Trigonal Cd2HgMgS4 from first principles

Cd2HgMgS4 was modelled from Cd2HgZnS4 (R3m; itself made from CdS by substitution) by replacing Zn by Mg.

Method
We optimised the atoms and lattice with plane-wave PBEsol in our DFT code, keeping the symmetry. We then ran the hybrid HSE06 (our DFT code) on the result. For comparison we relaxed it with the machine-learned potential PET-OMat-S.

Computing times, on virtual CPUs of a shared Intel Xeon server
Method | k-points | One run
PBEsol (our DFT code) | 11×11×11 | 4.8 min on 1 CPU
r2SCAN (VASP) | 11×11×11 | not given
TM (VASP) | 11×11×11 | not given
Hartree-Fock (our DFT code) | 6×6×6 | 5.5 min on 6 CPUs
HSE06 (our DFT code) | 10×10×10 | 2.7 min on 16 CPUs
PET-OMat-S | n/a | under 1 s on 1 CPU
One run is the wall time to compute the 8-atom cell from scratch, at fixed geometry with those k-points, plus any analysis of its bands, orbitals and charges, which differs between methods.

Spin-orbit coupling is left out of the properties listed below, though the crystal holds Hg. The formation energy's elemental references include the S8 molecule.

Structure
The crystal is trigonal (R3m). Its primitive cell in fractional coordinates:
a, b, c = 4.105, 4.105, 13.538 Å; α, β, γ = 98.72°, 90°, 120°
S 0.8124 0.6248 0.4372
S 0.0603 0.1205 0.1808
S 0.3146 0.6292 0.9437
S 0.5633 0.1265 0.6898
Mg 0.9991 0.9981 0.9972
Cd 0.2514 0.5028 0.7542
Cd 0.5001 0.0002 0.5003
Hg 0.749 0.4979 0.2468

Properties
Property | PBEsol | HSE06 | PET-OMat-S
Band gap (eV) | 0.71 | 1.76 | n/a
Formation energy (eV/atom) | −0.723 | n/a | −0.703
Volume per atom (Å³) | 24.32 | n/a | 25.57
Bulk modulus (GPa) | n/a | n/a | 53
Harmonic-mean electron mass (m_e) | 0.103 | 0.164 | n/a
Harmonic-mean hole mass (m_e) | 0.28 | 0.40 | n/a

In PBEsol the gap is direct; the valence edge is mainly S p; the conduction edge is mainly Hg s, S s and Cd s. Hartree-Fock typically makes a semiconductor's gap 5.9 eV too wide. Hartree-Fock in our DFT code disagrees on the band gap, giving 7.95 eV.

Stability
At 0 K, PET-OMat-S finds no imaginary vibration in a supercell of 32 atoms.